V6Cu2CO (P4/mmm)

V6Cu2CO was modelled from Mn6Cu2CO (P4/mmm; itself made from Mn3NiN by substitution) by replacing Mn by V.

How was it computed?
The geometry is from PBE (GPAW, 800 eV cutoff) under symmetry constraints. Values from the machine-learned potential MACE-MPA-0 follow a separate relaxation.

Computing times, on virtual CPUs of a shared server
Method | k-points | One run
PBE (GPAW) | 8×8×4 | 2.6 min on 8 CPUs
MACE-MPA-0 | n/a | under 1 s on 1 CPU
One run is the wall time to compute the 10-atom cell from scratch, at fixed geometry with those k-points, plus any analysis of its bands, orbitals and charges, which differs between methods.

The density of states is a broadened average over interpolated bands, and can be 20% or more from the value at the Fermi level itself. The formation energy's elemental references include diamond-cubic C.

What does the calculation predict?
Property | Method and value
Formation energy (eV/atom) | PBE gives −0.386
Volume per atom (Å³) | PBE gives 12.14, MACE-MPA-0 gives 13.14
Bulk modulus (GPa) | MACE-MPA-0 gives 115
Density of states at E_F (states/eV per atom) | PBE gives 1.06

It has no band gap in PBE, and the states at the Fermi level are mainly V d.

What is known of its stability?
At 0 K, MACE-MPA-0 finds it unstable, with imaginary vibration in a supercell of 40 atoms (down to 93i cm⁻¹).

Where are the atoms?
The crystal is tetragonal (P4/mmm). Its primitive cell in extended XYZ format, in Å:
10
Lattice="3.9325 0 0 0 3.9325 0 0 0 7.8475" pbc="T T T"
C 1.966 1.966 3.924
O 1.966 1.966 0
V 1.966 1.966 5.883
V 1.966 0 0
V 0 1.966 0
V 1.966 1.966 1.964
V 1.966 0 3.924
V 0 1.966 3.924
Cu 0 0 5.877
Cu 0 0 1.971